Computed properties of Sr2GaSbO6 (P4/mmm)

This crystal was modelled from Ba2GaVO6 (Pmm2; itself made from PbTiO3 by substitution) by replacing V by Sb, then replacing Ba by Sr.

Method
PBE: plane-wave DFT, gave the structure
HSE06: hybrid DFT, at the PBE geometry
MACE-MPA-0: machine-learned potential, relaxed for itself

Computing times, on virtual CPUs of a shared Intel Xeon (Granite Rapids) server
Method | k-points | One run
PBE | 7×4×7 | 13 s on 1 CPU
r2SCAN | 7×4×7 | 35 s on 1 CPU
HSE06 | 4×2×4 | 2.7 min on 1 CPU
MACE-MPA-0 | n/a | under 1 s on 1 CPU
One run is the wall time to compute the 10-atom cell from scratch, at fixed geometry with those k-points, plus any analysis of its bands, orbitals and charges, which differs between methods.

A machine-learned potential finds that this structure, once disturbed, distorts and gains at least 26 meV per atom.

Structure
The crystal is tetragonal (P4/mmm). Its primitive cell in extended XYZ format, in Å:
10
Lattice="3.9789 0 0 0 8.1191 0 0 0 3.9789" pbc="T T T"
O 1.989 6.02 1.838
O 0 0 1.838
O 1.989 0 3.828
O 1.989 2.099 1.838
O 0 4.06 1.838
O 1.989 4.06 3.828
Sb 1.989 4.06 1.838
Ga 1.989 0 1.838
Sr 0 6.335 3.828
Sr 0 1.784 3.828

Ga has 6 O at 1.99 to 2.10 Å; Sb has 6 O at 1.96 to 1.99 Å.

Properties
Property | PBE | HSE06 | MACE-MPA-0
Band gap (eV) | 0.30 | 1.79 | n/a
Formation energy (eV/atom) | −2.132 | n/a | −2.335
Volume per atom (Å³) | 12.85 | n/a | 12.89
Bulk modulus (GPa) | 139 | n/a | 138
Harmonic-mean electron mass (m_e) | 0.172 | n/a | n/a
Shear modulus (GPa) | 89 | n/a | 86

In PBE the gap is indirect; the valence edge is mainly O p; the conduction edge is mainly Sb s, Ga s and O s.

Experiment
A sample of this composition has been made, with a cell that fits I4/m (Jin et al., 2022).

Stability
At 0 K, PBE finds no imaginary vibration at the zone centre, though MACE-MPA-0 finds it unstable, with imaginary vibration in a supercell of 40 atoms (down to 182i cm⁻¹).